Relaxed structures: AgSbF4

In AgSbF4, every Sb atom was replaced by As or Bi. Each began in the structure of AgSbF4, and the atoms and the lattice relaxed within its symmetry.

AgAsF4 (Pmn21), held on the lattice of AgSbF4, relaxed in PBEsol (VASP):
{"group": "Pmn2_1", "cell": {"a": 3.657, "b": 6.065, "c": 7.429}, "sites": [["Ag", "2a", 0, 0.9665, 0.849], ["As", "2a", 0, 0.561, 0.5876], ["F", "2a", 0, 0.1136, 0.1459], ["F", "2a", 0, 0.2662, 0.5408], ["F", "2a", 0, 0.5009, 0.0101], ["F", "2a", 0, 0.6803, 0.3666]]}
